Relaxed structures: V3Au

In V3Au, a fraction x of the V atoms was replaced by Zr. Every composition used one cell of 8 atoms with 6 of these sites, and the atoms and the lattice relaxed.

ZrV5Au2 (P-4m2), relaxed in PBEsol:
{"group": "P-4m2", "cell": {"a": 4.908, "c": 4.983}, "sites": [["Au", "2g", 0, 0.5, 0.2454], ["V", "1d", 0, 0, 0.5], ["V", "4k", 0.2494, 0.5, 0.7259], ["Zr", "1a", 0, 0, 0]]}

ZrV5Au2 (P-4m2), relaxed in r2SCAN+D3(BJ):
{"group": "P-4m2", "cell": {"a": 4.915, "c": 4.988}, "sites": [["Au", "2g", 0, 0.5, 0.2437], ["V", "1d", 0, 0, 0.5], ["V", "4k", 0.2494, 0.5, 0.7244], ["Zr", "1a", 0, 0, 0]]}

ZrV5Au2 (P-4m2), relaxed in HSE06:
{"group": "P-4m2", "cell": {"a": 4.899, "c": 5.102}, "sites": [["Au", "2g", 0, 0.5, 0.2339], ["V", "1d", 0, 0, 0.5], ["V", "4k", 0.2391, 0.5, 0.7081], ["Zr", "1a", 0, 0, 0]]}

Zr3V3Au2 (R32), relaxed in PBEsol (doubtful: two programs disagree under PBEsol):
{"group": "R32", "cell": {"a": 7.201, "c": 9.142}, "sites": [["Au", "6c", 0, 0, 0.244], ["V", "9e", 0, 0.226, 0.5], ["Zr", "9d", 0, 0.7397, 0]]}

Zr3V3Au2 (R32), relaxed in r2SCAN+D3(BJ):
{"group": "R32", "cell": {"a": 7.208, "c": 9.208}, "sites": [["Au", "6c", 0, 0, 0.2419], ["V", "9e", 0, 0.2236, 0.5], ["Zr", "9d", 0, 0.7383, 0]]}

Zr3V3Au2 (R32), relaxed in HSE06:
{"group": "R32", "cell": {"a": 7.195, "c": 9.404}, "sites": [["Au", "6c", 0, 0, 0.2373], ["V", "9e", 0, 0.2139, 0.5], ["Zr", "9d", 0, 0.7338, 0]]}

Zr5VAu2 (P-4m2), spin-polarized, not the ground state, relaxed in PBEsol:
{"group": "P-4m2", "cell": {"a": 5.374, "c": 5.317}, "sites": [["Au", "2g", 0, 0.5, 0.2454], ["V", "1c", 0.5, 0.5, 0.5], ["Zr", "1b", 0.5, 0.5, 0], ["Zr", "4j", 0, 0.2531, 0.7411]]}

Zr5VAu2 (P-4m2), spin-polarized, not the ground state, relaxed in r2SCAN+D3(BJ):
{"group": "P-4m2", "cell": {"a": 5.381, "c": 5.446}, "sites": [["Au", "2g", 0, 0.5, 0.2407], ["V", "1c", 0.5, 0.5, 0.5], ["Zr", "1b", 0.5, 0.5, 0], ["Zr", "4j", 0, 0.2522, 0.7396]]}

Zr5VAu2 (P-4m2), spin-polarized, not the ground state, relaxed in HSE06:
{"group": "P-4m2", "cell": {"a": 5.405, "c": 5.493}, "sites": [["Au", "2g", 0, 0.5, 0.24], ["V", "1c", 0.5, 0.5, 0.5], ["Zr", "1b", 0.5, 0.5, 0], ["Zr", "4j", 0, 0.252, 0.7393]]}

Zr3Au (Pm-3n), relaxed in r2SCAN+D3(BJ):
{"group": "Pm-3n", "cell": {"a": 5.479}, "sites": [["Au", "2a", 0, 0, 0], ["Zr", "6c", 0, 0.5, 0.25]]}

Zr3Au (Pm-3n), relaxed in HSE06:
{"group": "Pm-3n", "cell": {"a": 5.504}, "sites": [["Au", "2a", 0, 0, 0], ["Zr", "6c", 0, 0.5, 0.25]]}
